Relaxed structures: In3GaAl4As8

One point defect at a time was put into In3GaAl4As8: Ga-on-As antisite (site 2 of 8); In vacancy (site 3 of 3). The perfect cell has 32 atoms. Its lattice was held, and the atoms relaxed.

A neutral Ga-on-As antisite (site 2 of 8) in In3GaAl4As8 (Cm), 32-atom cell, spin-polarized, relaxed in r2SCAN:
32
Lattice="0 8.2442 0 0.6371 -4.1221 -7.1208 -13.5214 -2.0611 0.0156" pbc="T T T"
Al -12.823 -2.063 -7.067
As -5.168 -2.059 -6.57
As -5.226 2.058 -6.571
Al -2.745 -2.054 -6.274
Al -2.785 2.049 -6.278
As -8.839 -4.102 -5.563
As -8.856 -0.013 -5.565
In -6.231 -4.103 -5.362
In -6.252 -0.02 -5.374
Ga -11.976 2.058 -4.829
As -12.142 -2.063 -4.713
Al -9.698 -2.06 -4.428
Al -9.589 2.068 -4.395
As -2.281 -2.051 -3.883
As -2.298 2.05 -3.889
In 0.296 2.136 -3.596
In 0.308 6.108 -3.587
As -5.872 0.002 -2.787
As -5.829 4.125 -2.775
In -3.272 -0.002 -2.63
In -3.217 4.124 -2.615
As -9.197 -2.061 -1.965
As -9.158 2.066 -1.927
Ga -6.728 -2.063 -1.748
Ga -6.703 2.068 -1.725
As -12.56 0.003 -1
As -12.556 4.112 -0.997
Al -10.082 -0.002 -0.852
Al -10.085 4.128 -0.852
As -2.468 -0.008 -0.139
Al -0.033 -0.006 -0.055
As -2.401 4.126 -0.111

A neutral Ga-on-As antisite (site 2 of 8) in In3GaAl4As8 (Cm), 32-atom cell, spin-polarized, relaxed in PBEsol:
32
Lattice="0 8.2348 0 0.6306 -4.1174 -7.1027 -13.4897 -2.0587 0.006" pbc="T T T"
Al -12.791 -2.06 -7.056
As -5.158 -2.057 -6.558
As -5.224 2.055 -6.559
Al -2.738 -2.05 -6.259
Al -2.785 2.045 -6.264
As -8.818 -4.098 -5.555
As -8.837 -0.013 -5.557
In -6.216 -4.096 -5.353
In -6.239 -0.023 -5.368
Ga -11.941 2.056 -4.831
As -12.124 -2.061 -4.698
Al -9.679 -2.058 -4.423
Al -9.556 2.065 -4.388
As -2.281 -2.047 -3.866
As -2.297 2.048 -3.874
In 0.292 2.145 -3.592
In 0.302 6.089 -3.585
As -5.866 0.002 -2.787
As -5.818 4.12 -2.772
In -3.273 -0.001 -2.623
In -3.213 4.119 -2.606
As -9.177 -2.059 -1.967
As -9.139 2.064 -1.926
Ga -6.716 -2.061 -1.75
Ga -6.69 2.066 -1.726
As -12.534 0.003 -1.013
As -12.53 4.108 -1.011
Al -10.06 -0.004 -0.858
Al -10.064 4.125 -0.859
As -2.467 -0.01 -0.14
Al -0.035 -0.006 -0.059
As -2.392 4.123 -0.113

A neutral In vacancy (site 3 of 3) in In3GaAl4As8 (Cm), 32-atom cell, spin-polarized, relaxed in r2SCAN:
31
Lattice="0 8.2442 0 0.6371 -4.1221 -7.1208 -13.5214 -2.0611 0.0156" pbc="T T T"
Al -12.849 -2.06 -7.07
Al -12.804 2.061 -7.093
As -5.191 -2.056 -6.58
As -5.196 2.056 -6.573
Al -2.738 -2.091 -6.274
Al -2.738 2.09 -6.272
As -8.87 -4.116 -5.553
As -8.89 -0.007 -5.573
In -6.222 -4.118 -5.372
In -6.265 -0.005 -5.361
As -12.179 -2.063 -4.697
As -12.122 2.064 -4.74
Al -9.73 -2.059 -4.423
Al -9.698 2.058 -4.433
As -2.37 -2.321 -3.83
As -2.361 2.317 -3.827
In 0.238 2.096 -3.575
In 0.226 6.148 -3.579
As -5.767 -0.001 -2.791
As -5.779 4.125 -2.791
In -3.122 -0.001 -2.723
As -9.163 -2.066 -1.973
As -9.154 2.067 -1.98
Ga -6.666 -2.054 -1.757
Ga -6.661 2.056 -1.761
As -12.545 0.012 -1.013
As -12.559 4.111 -1.021
Al -10.07 0.005 -0.868
Al -10.091 4.117 -0.876
As -2.389 0 -0.177
As -2.425 4.121 -0.069

A neutral In vacancy (site 3 of 3) in In3GaAl4As8 (Cm), 32-atom cell, spin-polarized, relaxed in PBEsol (doubtful):
31
Lattice="0 8.2348 0 0.6306 -4.1174 -7.1027 -13.4897 -2.0587 0.006" pbc="T T T"
Al 0.609 -0.004 -7.098
Al -12.791 2.065 -7.093
As -5.199 -2.09 -6.558
As -5.205 2.088 -6.554
Al -2.731 -2.059 -6.244
Al -2.731 2.062 -6.248
As -8.881 -0.014 -5.568
As -8.853 -4.113 -5.542
In -6.248 -0.006 -5.344
In -6.217 4.12 -5.211
As -12.218 -2.066 -4.706
As -12.122 2.063 -4.73
Al -9.748 -2.064 -4.423
Al -9.684 2.054 -4.424
As -2.435 -2.397 -3.779
As -2.419 2.399 -3.783
In 0.188 2.096 -3.563
In 0.172 6.134 -3.566
As -5.753 0.001 -2.77
In -3.104 0.003 -2.743
As -5.395 4.125 -2.716
As -9.124 -2.073 -1.988
As -9.102 2.075 -1.988
Ga -6.597 2.132 -1.798
Ga -6.614 6.106 -1.798
As -12.508 0.019 -1.032
As -12.546 4.103 -1.035
Al -10.016 0.006 -0.884
Al -10.07 4.112 -0.894
As -2.403 0.005 -0.181
As -2.49 4.117 -0.24
